Relaxed structures: GaAl2N3

In GaAl2N3, one N atom in 24 (site 4 of 4) was replaced by C, O or S. All runs used one cell of 48 atoms, in which the atoms and the lattice relaxed.

GaAl2N3 (P-3m1), relaxed in PBE (VASP):
{"group": "P-3m1", "cell": {"a": 2.925, "c": 14.355}, "sites": [["Al", "2c", 0, 0, 0.2449], ["Al", "2d", "1/3", "2/3", 0.0816], ["Ga", "2d", "1/3", "2/3", 0.5868], ["N", "1a", 0, 0, 0], ["N", "1b", 0, 0, 0.5], ["N", "2d", "1/3", "2/3", 0.3249], ["N", "2d", "1/3", "2/3", 0.8368]]}

C substituting for N (site 4 of 4) in GaAl2N3 (P-3m1), 1 in 24, relaxed in PBE (VASP):
{"group": "P-3m1", "cell": {"a": 5.849, "c": 14.428}, "sites": [["Al", "2c", 0, 0, 0.2438], ["Al", "2d", "1/3", "2/3", 0.0814], ["Al", "6i", 0.0012, 0.5006, 0.7563], ["Al", "6i", 0.1669, 0.3338, 0.9188], ["C", "1b", 0, 0, 0.5], ["Ga", "2d", "1/3", "2/3", 0.5875], ["Ga", "6i", 0.1657, 0.3314, 0.4114], ["N", "1a", 0, 0, 0], ["N", "2d", "1/3", "2/3", 0.3253], ["N", "2d", "1/3", "2/3", 0.8385], ["N", "3e", 0, 0.5, 0], ["N", "3f", 0, 0.5, 0.5], ["N", "6i", 0.1668, 0.3337, 0.1627], ["N", "6i", 0.168, 0.336, 0.6773]]}

O substituting for N (site 4 of 4) in GaAl2N3 (P-3m1), 1 in 24, relaxed in PBE (VASP):
{"group": "P-3m1", "cell": {"a": 5.866, "c": 14.421}, "sites": [["Al", "2c", 0, 0, 0.2442], ["Al", "2d", "1/3", "2/3", 0.0813], ["Al", "6i", 0.0011, 0.5006, 0.7564], ["Al", "6i", 0.1664, 0.3327, 0.9188], ["Ga", "2d", "1/3", "2/3", 0.5862], ["Ga", "6i", 0.1701, 0.3402, 0.4101], ["N", "1a", 0, 0, 0], ["N", "2d", "1/3", "2/3", 0.322], ["N", "2d", "1/3", "2/3", 0.8372], ["N", "3e", 0, 0.5, 0], ["N", "3f", 0, 0.5, 0.5], ["N", "6i", 0.1655, 0.331, 0.6757], ["N", "6i", 0.1666, 0.3332, 0.1624], ["O", "1b", 0, 0, 0.5]]}

S substituting for N (site 4 of 4) in GaAl2N3 (P-3m1), 1 in 24, relaxed in PBE (VASP):
{"group": "P-3m1", "cell": {"a": 5.91, "c": 14.562}, "sites": [["Al", "2c", 0, 0, 0.2433], ["Al", "2d", "1/3", "2/3", 0.0809], ["Al", "6i", 0.0064, 0.5032, 0.7596], ["Al", "6i", 0.1663, 0.3327, 0.9198], ["Ga", "2d", "1/3", "2/3", 0.5835], ["Ga", "6i", 0.1756, 0.3513, 0.4041], ["N", "1a", 0, 0, 0], ["N", "2d", "1/3", "2/3", 0.3192], ["N", "2d", "1/3", "2/3", 0.8405], ["N", "3e", 0, 0.5, 0], ["N", "3f", 0, 0.5, 0.5], ["N", "6i", 0.1667, 0.3335, 0.1611], ["N", "6i", 0.1684, 0.3367, 0.6799], ["S", "1b", 0, 0, 0.5]]}
